Relaxed structures: Ti2Co3Si

In Ti2Co3Si, one Ti atom in 12 was replaced by Mn, Zr or Hf. All runs used one cell of 36 atoms, in which the atoms and the lattice relaxed.

Mn substituting for Ti in Ti2Co3Si (P63/mmc), 1 in 12, spin-polarized, relaxed in r2SCAN:
{"group": "R3", "cell": {"a": 8.283, "c": 21.9}, "sites": [["Co", "9b", 0, 0.496, 0.5833], ["Co", "9b", 0.0004, 0.838, 0.4166], ["Co", "9b", 0.0007, 0.4964, 0.2502], ["Co", "9b", 0.1619, 0.1613, 0.0835], ["Co", "9b", 0.1623, 0.1616, 0.7501], ["Co", "9b", 0.1625, 0.3335, 0.2496], ["Mn", "3a", 0, 0, 0.9814], ["Si", "9b", 0.0001, 0.6641, 0.0003], ["Si", "9b", 0.0004, 0.6681, 0.1662], ["Ti", "3a", 0, 0, 0.1872], ["Ti", "3a", 0, 0, 0.3143], ["Ti", "3a", 0, 0, 0.5214], ["Ti", "3a", 0, 0, 0.6488], ["Ti", "3a", 0, 0, 0.857], ["Ti", "9b", 0.0006, 0.3255, 0.0185], ["Ti", "9b", 0.0031, 0.3338, 0.4783]]}

Mn substituting for Ti in Ti2Co3Si (P63/mmc), 1 in 12, spin-polarized, relaxed in PBEsol:
{"group": "R3", "cell": {"a": 8.243, "c": 21.76}, "sites": [["Co", "9b", 0.0006, 0.8383, 0.4165], ["Co", "9b", 0.0014, 0.4966, 0.5833], ["Co", "9b", 0.1615, 0.1614, 0.0831], ["Co", "9b", 0.1618, 0.3335, 0.2496], ["Co", "9b", 0.1619, 0.1614, 0.75], ["Co", "9b", 0.1631, 0.334, 0.5836], ["Mn", "3a", 0, 0, 0.9812], ["Si", "9b", 0.0001, 0.6647, 0], ["Si", "9b", 0.0007, 0.6685, 0.1663], ["Ti", "3a", 0, 0, 0.1874], ["Ti", "3a", 0, 0, 0.3139], ["Ti", "3a", 0, 0, 0.5218], ["Ti", "3a", 0, 0, 0.6483], ["Ti", "3a", 0, 0, 0.8588], ["Ti", "9b", 0.0005, 0.3222, 0.0188], ["Ti", "9b", 0.0031, 0.3343, 0.4783]]}

Zr substituting for Ti in Ti2Co3Si (P63/mmc), 1 in 12, relaxed in r2SCAN:
{"group": "R3", "cell": {"a": 8.323, "c": 21.948}, "sites": [["Co", "9b", 0, 0.8369, 0.9166], ["Co", "9b", 0.0001, 0.8366, 0.582], ["Co", "9b", 0.0043, 0.4979, 0.084], ["Co", "9b", 0.1626, 0.1623, 0.2498], ["Co", "9b", 0.1627, 0.3335, 0.0832], ["Co", "9b", 0.1644, 0.3377, 0.7505], ["Si", "9b", 0.0002, 0.6653, 0.4997], ["Si", "9b", 0.002, 0.6683, 0], ["Ti", "3a", 0, 0, 0.0216], ["Ti", "3a", 0, 0, 0.1475], ["Ti", "3a", 0, 0, 0.3542], ["Ti", "3a", 0, 0, 0.4801], ["Ti", "3a", 0, 0, 0.818], ["Ti", "9b", 0.0009, 0.3404, 0.6448], ["Ti", "9b", 0.0022, 0.3346, 0.1857], ["Zr", "3a", 0, 0, 0.6898]]}

Zr substituting for Ti in Ti2Co3Si (P63/mmc), 1 in 12, relaxed in PBEsol:
{"group": "R3", "cell": {"a": 8.286, "c": 21.891}, "sites": [["Co", "9b", 0.0001, 0.8369, 0.582], ["Co", "9b", 0.0041, 0.4974, 0.0839], ["Co", "9b", 0.1623, 0.1621, 0.2498], ["Co", "9b", 0.1625, 0.3335, 0.0832], ["Co", "9b", 0.1627, 0.1627, 0.9167], ["Co", "9b", 0.1639, 0.3375, 0.7504], ["Si", "9b", 0.0004, 0.6654, 0.4997], ["Si", "9b", 0.002, 0.6681, 0.9999], ["Ti", "3a", 0, 0, 0.0216], ["Ti", "3a", 0, 0, 0.1473], ["Ti", "3a", 0, 0, 0.3541], ["Ti", "3a", 0, 0, 0.4798], ["Ti", "3a", 0, 0, 0.8177], ["Ti", "9b", 0.001, 0.3404, 0.6449], ["Ti", "9b", 0.0022, 0.3346, 0.186], ["Zr", "3a", 0, 0, 0.6897]]}

Hf substituting for Ti in Ti2Co3Si (P63/mmc), 1 in 12, relaxed in r2SCAN:
{"group": "R3", "cell": {"a": 8.316, "c": 21.938}, "sites": [["Co", "9b", 0.0001, 0.4961, 0.9167], ["Co", "9b", 0.0002, 0.8377, 0.4169], ["Co", "9b", 0.0031, 0.4971, 0.2497], ["Co", "9b", 0.163, 0.163, 0.75], ["Co", "9b", 0.1633, 0.1632, 0.0843], ["Co", "9b", 0.1639, 0.3364, 0.9162], ["Hf", "3a", 0, 0, 0.9775], ["Si", "9b", 0.0005, 0.6654, 0], ["Si", "9b", 0.0013, 0.6677, 0.5002], ["Ti", "3a", 0, 0, 0.1869], ["Ti", "3a", 0, 0, 0.3126], ["Ti", "3a", 0, 0, 0.5196], ["Ti", "3a", 0, 0, 0.6453], ["Ti", "3a", 0, 0, 0.849], ["Ti", "9b", 0.001, 0.3356, 0.814], ["Ti", "9b", 0.0063, 0.3341, 0.3549]]}

Hf substituting for Ti in Ti2Co3Si (P63/mmc), 1 in 12, relaxed in PBEsol:
{"group": "R3", "cell": {"a": 8.28, "c": 21.884}, "sites": [["Co", "9b", 0, 0.4958, 0.9167], ["Co", "9b", 0.0001, 0.8373, 0.75], ["Co", "9b", 0.0002, 0.8379, 0.4169], ["Co", "9b", 0.003, 0.4968, 0.2497], ["Co", "9b", 0.163, 0.1629, 0.0844], ["Co", "9b", 0.1635, 0.3363, 0.9163], ["Hf", "3a", 0, 0, 0.9775], ["Si", "9b", 0.0006, 0.6654, 0.0001], ["Si", "9b", 0.0015, 0.6677, 0.5002], ["Ti", "3a", 0, 0, 0.1872], ["Ti", "3a", 0, 0, 0.3127], ["Ti", "3a", 0, 0, 0.5198], ["Ti", "3a", 0, 0, 0.6453], ["Ti", "3a", 0, 0, 0.8491], ["Ti", "9b", 0.001, 0.3357, 0.8137], ["Ti", "9b", 0.0063, 0.3342, 0.3549]]}
